Relaxed structures: La2TiNiO6

In La2TiNiO6, every Ni atom was replaced by V, Fe or Co. Each began in the structure of La2TiNiO6, and the atoms and the lattice relaxed within its symmetry.

La2TiVO6 (Fm-3m), spin-polarized, unstable to distortion according to a learned potential, relaxed in r2SCAN (VASP):
{"group": "Fm-3m", "cell": {"a": 7.857}, "sites": [["La", "8c", 0.25, 0.25, 0.25], ["O", "24e", 0, 0, 0.253], ["Ti", "4b", 0, 0, 0.5], ["V", "4a", 0, 0, 0]]}

La2TiVO6 (Fm-3m), spin-polarized, unstable to distortion according to a learned potential, relaxed in PBEsol (Quantum ESPRESSO) (doubtful):
{"group": "Fm-3m", "cell": {"a": 7.76}, "sites": [["La", "8c", 0.25, 0.25, 0.25], ["O", "24e", 0, 0, 0.2494], ["Ti", "4b", 0, 0, 0.5], ["V", "4a", 0, 0, 0]]}

La2TiFeO6 (Fm-3m), spin-polarized, unstable to distortion according to a learned potential, relaxed in r2SCAN (VASP):
{"group": "Fm-3m", "cell": {"a": 7.859}, "sites": [["Fe", "4a", 0, 0, 0], ["La", "8c", 0.25, 0.25, 0.25], ["O", "24e", 0, 0, 0.2535], ["Ti", "4b", 0, 0, 0.5]]}

La2TiFeO6 (Fm-3m), spin-polarized, unstable to distortion according to a learned potential, relaxed in PBEsol (Quantum ESPRESSO):
{"group": "Fm-3m", "cell": {"a": 7.805}, "sites": [["Fe", "4a", 0, 0, 0], ["La", "8c", 0.25, 0.25, 0.25], ["O", "24e", 0, 0, 0.2534], ["Ti", "4b", 0, 0, 0.5]]}

La2TiCoO6 (Fm-3m), spin-polarized, unstable to distortion according to a learned potential, relaxed in r2SCAN (VASP):
{"group": "Fm-3m", "cell": {"a": 7.823}, "sites": [["Co", "4a", 0, 0, 0], ["La", "8c", 0.25, 0.25, 0.25], ["O", "24e", 0, 0, 0.2538], ["Ti", "4b", 0, 0, 0.5]]}
